Trigonal AgHP2O6 from first principles

This crystal was derived from LiHN2O6 (R32; itself made from LiNbO3 by substitution) by replacing N by P, then replacing Li by Ag.

How was it computed?
The geometry is from PBEsol (VASP, 520 eV cutoff) under symmetry constraints. Values from the machine-learned potential MACE-MPA-0 follow a separate relaxation.

Computing times, on virtual CPUs of a shared server
Method | k-points | One run
PBEsol (VASP) | 9×9×9 | 3.2 min on 1 CPU
LAK (VASP) | 9×9×9 | 4.8 min on 2 CPUs
MACE-MPA-0 | n/a | under 1 s on 1 CPU
One run is the wall time to compute the 10-atom cell from scratch, at fixed geometry with those k-points, plus any analysis of its bands, orbitals and charges, which differs between methods.

A machine-learned potential finds that this structure, once disturbed, distorts and gains at least 809 meV per atom. The density of states is a broadened average over interpolated bands, and can be 20% or more from the value at the Fermi level itself. The orbitals' densities at the program's own Fermi level add up to more than the PBEsol density of states. Two such values in three are over 10% too low, and some by half. The formation energy's elemental references include orthorhombic P.

What does the calculation predict?
Property | PBEsol | MACE-MPA-0
Formation energy (eV/atom) | −0.887 | −0.837
Volume per atom (Å³) | 7.94 | 8.37
Density of states at E_F (states/eV per atom) | 0.10 | n/a

It has no band gap in PBEsol, and the states at the Fermi level are mainly Ag d and O p.

What is known of its stability?
At 0 K, MACE-MPA-0 finds it unstable, with imaginary vibration at the zone centre (down to 1158i cm⁻¹).

Where are the atoms?
data_AgHP2O6
_symmetry_space_group_name_H-M 'R32'
_symmetry_Int_Tables_number 155
_cell_length_a 4.741
_cell_length_b 4.741
_cell_length_c 12.238
_cell_angle_alpha 90
_cell_angle_beta 90
_cell_angle_gamma 120
loop_
_atom_site_label
_atom_site_fract_x
_atom_site_fract_y
_atom_site_fract_z
H1 0 0 0.5
Ag1 0 0 0
P1 0 0 0.2536
O1 0 0.3716 0.5
O2 0 0.5616 0